Relaxed structures: PbSnS2

In PbSnS2, every Sn atom was replaced by Mg, Cd or Hg. Each began in the structure of PbSnS2, and the atoms and the lattice relaxed within its symmetry.

PbSnS2 (P21/m), relaxed in rVV10 (our DFT code):
{"group": "P2_1/m", "cell": {"a": 6.545, "b": 4.206, "c": 8.211, "beta": 110.7}, "sites": [["Pb", "2e", 0.0356, 0.75, 0.2705], ["S", "2e", 0.2313, 0.75, 0.9422], ["S", "2e", 0.274, 0.25, 0.5649], ["Sn", "2e", 0.4925, 0.25, 0.228]]}

PbSnS2 (P21/m), relaxed in LDA (CP2K):
{"group": "P2_1/m", "cell": {"a": 6.134, "b": 4.055, "c": 8.084, "beta": 111.22}, "sites": [["Pb", "2e", 0.0449, 0.75, 0.2783], ["S", "2e", 0.2288, 0.75, 0.9383], ["S", "2e", 0.2791, 0.25, 0.5699], ["Sn", "2e", 0.4758, 0.25, 0.2196]]}

PbMgS2 (C2/m), relaxed in r2SCAN+rVV10 (our DFT code):
{"group": "C2/m", "cell": {"a": 6.766, "b": 3.907, "c": 6.965, "beta": 108.89}, "sites": [["Mg", "2c", 0, 0, 0.5], ["Pb", "2b", 0, 0.5, 0], ["S", "4i", 0.2374, 0.5, 0.7121]]}

PbMgS2 (started in C2/m), relaxed in rVV10 (our DFT code) (doubtful: it relaxed to a cell whose proportions differ from the given one's by over 8%):
{"group": "R-3m", "cell": {"a": 3.96, "c": 19.979}, "sites": [["Mg", "3b", 0, 0, 0.5], ["Pb", "3a", 0, 0, 0], ["S", "6c", 0, 0, 0.2368]]}

PbCdS2 (C2/m), relaxed in r2SCAN+rVV10 (our DFT code):
{"group": "C2/m", "cell": {"a": 6.953, "b": 4.016, "c": 6.972, "beta": 109.39}, "sites": [["Cd", "2c", 0, 0, 0.5], ["Pb", "2b", 0, 0.5, 0], ["S", "4i", 0.2412, 0.5, 0.7234]]}

PbCdS2 (C2/m), relaxed in rVV10 (our DFT code):
{"group": "C2/m", "cell": {"a": 7.071, "b": 4.086, "c": 7.071, "beta": 109.44}, "sites": [["Cd", "2c", 0, 0, 0.5], ["Pb", "2b", 0, 0.5, 0], ["S", "4i", 0.2415, 0.5, 0.724]]}

PbHgS2 (C2/m), unstable to distortion according to a learned potential, relaxed in r2SCAN+rVV10 (our DFT code):
{"group": "C2/m", "cell": {"a": 7.126, "b": 4.022, "c": 6.983, "beta": 111.25}, "sites": [["Hg", "2d", 0, 0.5, 0.5], ["Pb", "2a", 0, 0, 0], ["S", "4i", 0.2352, 0, 0.7296]]}

PbHgS2 (C2/m), unstable to distortion according to a learned potential, relaxed in rVV10 (our DFT code):
{"group": "C2/m", "cell": {"a": 7.204, "b": 4.123, "c": 7.073, "beta": 110.47}, "sites": [["Hg", "2d", 0, 0.5, 0.5], ["Pb", "2a", 0, 0, 0], ["S", "4i", 0.2402, 0, 0.7312]]}

PbHgS2 (C2/m), unstable to distortion according to a learned potential, relaxed in LDA (CP2K):
{"group": "C2/m", "cell": {"a": 6.86, "b": 4.044, "c": 6.722, "beta": 108.38}, "sites": [["Hg", "2c", 0, 0, 0.5], ["Pb", "2b", 0, 0.5, 0], ["S", "4i", 0.2485, 0, 0.269]]}

PbHgS2 (P21/m), held on the lattice of PbSnS2, relaxed in r2SCAN+rVV10 (our DFT code):
{"group": "P2_1/m", "cell": {"a": 6.264, "b": 4.122, "c": 8.332, "beta": 111.99}, "sites": [["Hg", "2e", 0.306, 0.75, 0.7863], ["Pb", "2e", 0.2288, 0.75, 0.2658], ["S", "2e", 0.2527, 0.25, 0.0324], ["S", "2e", 0.2787, 0.25, 0.5899]]}

PbHgS2 (P21/m), held on the lattice of PbSnS2, relaxed in rVV10 (our DFT code):
{"group": "P2_1/m", "cell": {"a": 6.544, "b": 4.205, "c": 8.212, "beta": 110.65}, "sites": [["Hg", "2e", 0.4747, 0.75, 0.7672], ["Pb", "2e", 0.0209, 0.75, 0.2563], ["S", "2e", 0.2367, 0.75, 0.9762], ["S", "2e", 0.295, 0.25, 0.5661]]}
